Relaxed structures: Ba2Zn3In2

One point defect at a time was put into Ba2Zn3In2: Zn vacancy (6-fold site); Ba vacancy; Zn interstitial. The perfect cell has 28 atoms. Its lattice was held, and the atoms relaxed.

Ba2Zn3In2 (C2/m), relaxed in PBEsol:
{"group": "C2/m", "cell": {"a": 12.695, "b": 4.568, "c": 7.148, "beta": 106.23}, "sites": [["Ba", "4i", 0.1731, 0.5, 0.7258], ["In", "4i", 0.1037, 0.5, 0.1903], ["Zn", "2a", 0, 0, 0], ["Zn", "4i", 0.0428, 0, 0.3644]]}

A neutral Zn vacancy (6-fold site) in Ba2Zn3In2 (C2/m), 28-atom cell, relaxed in PBEsol:
{"group": "C2/m", "cell": {"a": 14.295, "b": 9.136, "c": 12.695, "beta": 106.23}, "sites": [["Ba", "4i", 0.1349, 0, 0.3272], ["Ba", "4i", 0.1352, 0.5, 0.3246], ["Ba", "8j", 0.1441, 0.2576, 0.8273], ["In", "4i", 0.0946, 0.5, 0.6008], ["In", "4i", 0.0965, 0, 0.6072], ["In", "8j", 0.09, 0.2457, 0.0964], ["Zn", "2b", 0, 0.5, 0], ["Zn", "4h", 0, 0.2474, 0.5], ["Zn", "4i", 0.169, 0, 0.0343], ["Zn", "4i", 0.1873, 0.5, 0.0544], ["Zn", "8j", 0.1822, 0.2488, 0.5425]]}

A neutral Zn vacancy (6-fold site) in Ba2Zn3In2 (C2/m), 28-atom cell, relaxed in r2SCAN:
{"group": "C2/m", "cell": {"a": 14.435, "b": 9.203, "c": 12.978, "beta": 105.1}, "sites": [["Ba", "4i", 0.1356, 0, 0.325], ["Ba", "4i", 0.1364, 0.5, 0.3237], ["Ba", "8j", 0.1446, 0.2549, 0.8261], ["In", "4i", 0.0936, 0.5, 0.5989], ["In", "4i", 0.0942, 0, 0.6022], ["In", "8j", 0.0892, 0.2466, 0.0934], ["Zn", "2b", 0, 0.5, 0], ["Zn", "4h", 0, 0.2486, 0.5], ["Zn", "4i", 0.1704, 0, 0.0352], ["Zn", "4i", 0.1849, 0.5, 0.051], ["Zn", "8j", 0.1803, 0.249, 0.5386]]}

A neutral Ba vacancy in Ba2Zn3In2 (C2/m), 28-atom cell, relaxed in PBEsol:
27
Lattice="2.0105 4.5678 -6.8592 2.0105 -4.5678 -6.8592 -12.6951 0 -0.0238" pbc="T T T"
Zn 3.726 0 -13.634
In -1.567 0 -12.477
Zn -8.87 0 -11.165
Zn -4.116 -2.222 -9.446
Zn -4.116 2.222 -9.446
Zn 2.3 0 -9.221
Ba -1.587 0 -8.822
Ba -7.908 -2.318 -8.687
Ba -7.908 2.318 -8.687
In 1.085 -2.268 -8.156
In -5.276 0 -8.231
In 1.085 2.268 -8.156
Zn -4.243 -2.253 -6.952
Zn -4.243 2.253 -6.952
Zn 1.911 0 -6.742
In -3.368 0 -5.62
In -9.749 -2.353 -5.54
In -9.749 2.353 -5.54
Ba -0.75 -2.29 -4.961
Ba -7.098 0 -5.019
Ba -0.75 2.29 -4.961
Zn -4.539 -2.258 -4.451
Zn -4.539 2.258 -4.451
Zn -10.823 0 -4.277
Zn 0.199 0 -2.423
Ba -3.574 0 -1.963
In -7.191 0 -1.391

A neutral Ba vacancy in Ba2Zn3In2 (C2/m), 28-atom cell, relaxed in r2SCAN:
27
Lattice="1.9736 4.6013 -6.9425 1.9736 -4.6013 -6.9425 -12.9769 0 -0.1749" pbc="T T T"
Zn 3.683 0 -13.83
In -1.767 0 -12.684
Zn -9.25 0 -11.512
Zn -4.24 -2.244 -9.541
Zn -4.24 2.244 -9.541
Zn 2.268 0 -9.347
Ba -8.156 -2.313 -8.979
Ba -1.699 0 -8.962
Ba -8.156 2.313 -8.979
In -5.448 0 -8.352
In 1.049 -2.296 -8.295
In 1.049 2.296 -8.295
Zn -4.466 -2.274 -7.056
Zn -4.466 2.274 -7.056
Zn 1.793 0 -6.859
In -10.088 -2.347 -5.82
In -10.088 2.347 -5.82
In -3.553 0 -5.743
Ba -0.845 -2.297 -5.064
Ba -7.331 0 -5.141
Ba -0.845 2.297 -5.064
Zn -4.72 -2.278 -4.553
Zn -4.72 2.278 -4.553
Zn -11.149 0 -4.533
Zn 0.241 0 -2.456
Ba -3.65 0 -2.032
In -7.341 0 -1.441

A neutral Zn interstitial in Ba2Zn3In2 (C2/m), 28-atom cell, relaxed in PBEsol:
29
Lattice="2.0105 4.5678 -6.8592 2.0105 -4.5678 -6.8592 -12.6951 0 -0.0238" pbc="T T T"
Zn -8.041 0 -13.608
Zn 2.006 0 -13.312
In -1.16 0 -12.584
Ba -5.022 0 -11.956
Zn -9.122 0 -11.234
Zn -4.161 -2.245 -9.512
Zn -4.161 2.245 -9.512
Zn 2.067 0 -9.241
Ba -1.564 0 -8.795
Ba -8.014 -2.227 -8.66
Ba -8.014 2.227 -8.66
In -5.271 0 -8.304
In 0.981 -2.383 -7.97
In 0.981 2.383 -7.97
Zn -4.391 -2.327 -7.002
Zn -4.391 2.327 -7.002
Zn 1.77 0 -6.728
In -3.497 0 -5.775
In -9.808 -2.238 -5.399
In -9.808 2.238 -5.399
Ba -7.07 0 -5.064
Ba -0.831 -2.059 -4.773
Ba -0.831 2.059 -4.773
Zn -4.5 -2.353 -4.515
Zn -4.5 2.353 -4.515
Zn -10.805 0 -4.201
Zn 0.26 0 -2.301
Ba -3.767 0 -2.185
In -7.334 0 -1.457
